Relaxed structures: TiZrCN

In TiZrCN, one C atom in 8 (next to 5 Ti and 1 Zr) was replaced by H or B. All runs used one cell of 32 atoms, in which the atoms and the lattice relaxed.

TiZrCN (P4mm), relaxed in optPBE-vdW (VASP):
{"group": "P4mm", "cell": {"a": 3.193, "c": 9.013}, "sites": [["C", "1a", 0, 0, 0.7377], ["C", "1b", 0.5, 0.5, 0.997], ["N", "1a", 0, 0, 0.2615], ["N", "1b", 0.5, 0.5, 0.5064], ["Ti", "1a", 0, 0, 0.513], ["Ti", "1b", 0.5, 0.5, 0.7409], ["Zr", "1a", 0, 0, 0.9888], ["Zr", "1b", 0.5, 0.5, 0.2547]]}

H substituting for C (next to 5 Ti and 1 Zr) in TiZrCN (P4mm), 1 in 8, relaxed in r2SCAN (VASP):
{"group": "I4mm", "cell": {"a": 6.382, "c": 17.814}, "sites": [["C", "2a", 0, 0, 0.6303], ["C", "4b", 0, 0.5, 0.131], ["C", "8c", 0.2487, 0.2487, 0.0027], ["H", "2a", 0, 0, 0.1315], ["N", "2a", 0, 0, 0.3682], ["N", "2a", 0, 0, 0.8722], ["N", "4b", 0, 0.5, 0.3686], ["N", "8c", 0.2486, 0.2486, 0.2461], ["Ti", "2a", 0, 0, 0.2474], ["Ti", "2a", 0, 0, 0.7477], ["Ti", "4b", 0, 0.5, 0.243], ["Ti", "8c", 0.2361, 0.2361, 0.6299], ["Zr", "2a", 0, 0, 0.0015], ["Zr", "2a", 0, 0, 0.5019], ["Zr", "4b", 0, 0.5, 0.0063], ["Zr", "8c", 0.2494, 0.2494, 0.3718]]}

H substituting for C (next to 5 Ti and 1 Zr) in TiZrCN (P4mm), 1 in 8, relaxed in PBEsol (VASP):
{"group": "I4mm", "cell": {"a": 6.331, "c": 17.671}, "sites": [["C", "2a", 0, 0, 0.6301], ["C", "4b", 0, 0.5, 0.1309], ["C", "8c", 0.2488, 0.2488, 0.0032], ["H", "2a", 0, 0, 0.1311], ["N", "2a", 0, 0, 0.3683], ["N", "2a", 0, 0, 0.8723], ["N", "4b", 0, 0.5, 0.3688], ["N", "8c", 0.2483, 0.2483, 0.2458], ["Ti", "2a", 0, 0, 0.2488], ["Ti", "2a", 0, 0, 0.7482], ["Ti", "4b", 0, 0.5, 0.2436], ["Ti", "8c", 0.2362, 0.2362, 0.6297], ["Zr", "2a", 0, 0, 0.0011], ["Zr", "2a", 0, 0, 0.5012], ["Zr", "4b", 0, 0.5, 0.0056], ["Zr", "8c", 0.2496, 0.2496, 0.3716]]}

H substituting for C (next to 5 Ti and 1 Zr) in TiZrCN (P4mm), 1 in 8, relaxed in optPBE-vdW (VASP):
{"group": "I4mm", "cell": {"a": 6.409, "c": 17.891}, "sites": [["C", "2a", 0, 0, 0.6301], ["C", "4b", 0, 0.5, 0.1308], ["C", "8c", 0.2487, 0.2487, 0.0029], ["H", "2a", 0, 0, 0.1312], ["N", "2a", 0, 0, 0.3684], ["N", "2a", 0, 0, 0.8724], ["N", "4b", 0, 0.5, 0.3689], ["N", "8c", 0.2484, 0.2484, 0.246], ["Ti", "2a", 0, 0, 0.2481], ["Ti", "2a", 0, 0, 0.7479], ["Ti", "4b", 0, 0.5, 0.243], ["Ti", "8c", 0.2358, 0.2358, 0.6297], ["Zr", "2a", 0, 0, 0.0014], ["Zr", "2a", 0, 0, 0.5016], ["Zr", "4b", 0, 0.5, 0.0061], ["Zr", "8c", 0.2496, 0.2496, 0.3717]]}

B substituting for C (next to 5 Ti and 1 Zr) in TiZrCN (P4mm), 1 in 8, relaxed in optPBE-vdW (VASP):
{"group": "I4mm", "cell": {"a": 6.397, "c": 18.085}, "sites": [["B", "2a", 0, 0, 0.1306], ["C", "2a", 0, 0, 0.6313], ["C", "4b", 0, 0.5, 0.1313], ["C", "8c", 0.2496, 0.2496, 0.501], ["N", "2a", 0, 0, 0.3696], ["N", "2a", 0, 0, 0.8695], ["N", "4b", 0, 0.5, 0.3691], ["N", "8c", 0.2491, 0.2491, 0.7472], ["Ti", "2a", 0, 0, 0.2462], ["Ti", "2a", 0, 0, 0.7439], ["Ti", "4b", 0, 0.5, 0.2432], ["Ti", "8c", 0.2485, 0.2485, 0.6299], ["Zr", "2a", 0, 0, 0.0022], ["Zr", "2a", 0, 0, 0.5053], ["Zr", "4b", 0, 0.5, 0.0059], ["Zr", "8c", 0.2498, 0.2498, 0.3725]]}
